Computed properties of BiCrO3 (P4mm)

BiCrO3 was built from BiCoO3 (P4mm) by replacing Co by Ni, then replacing Ni by Cr.

Structure relaxed by PBE in the program Quantum ESPRESSO. Relaxed separately: the machine-learned potential MACE-MPA-0 and PBEsol (VASP).

Computing times, on virtual CPUs of a shared server
Method | k-points | One run
PBE (Quantum ESPRESSO) | 11×11×10 | 1.8 min on 4 CPUs
PBEsol (VASP) | 11×11×10 | not given
TPSS (VASP) | 11×11×10 | not given
MACE-MPA-0 | n/a | under 1 s on 1 CPU
One run is the wall time to compute the 5-atom cell from scratch, at fixed geometry with those k-points, plus any analysis of its bands, orbitals and charges, which differs between methods.

A machine-learned potential finds that this structure, once disturbed, distorts and gains at least 81 meV per atom. The density of states is a broadened average over interpolated bands, and can be 20% or more from the value at the Fermi level itself. The orbitals' densities at the program's own Fermi level add up to more than the PBE density of states. Two such values in three are over 10% too low, and some by half. PBE often misses the gap of magnetic compounds like this one. Bulk BiCrO3 was computed with parallel spins. At its relaxed geometry under PBE, the lower of two antiparallel starts ends about 20 meV per magnetic atom lower, so the moment, gap and stability given are not the ground state's.

Tetragonal, P4mm (No. 99), with a = 3.869 Å, c = 4.131 Å
O 2c (0, 1/2, 0.700), 1b (1/2, 1/2, 0.164)
Cr 1b (1/2, 1/2, 0.625)
Bi 1a (0, 0, 0.040)

Property | Method and value
Formation energy (eV/atom) | PBE gives −1.483, PBEsol gives −1.582
Spin moment per atom (μB) | PBE gives 0.60, PBEsol gives 0.60
Volume per atom (Å³) | PBE gives 12.37, MACE-MPA-0 gives 12.64, PBEsol gives 11.80
Density of states at E_F (states/eV per atom) | PBE gives 0.07, PBEsol gives 0.08

It has no band gap in PBE, and the states at the Fermi level are mainly Cr d and O p.

At 0 K, MACE-MPA-0 finds it unstable, with imaginary vibration at the zone centre (down to 118i cm⁻¹).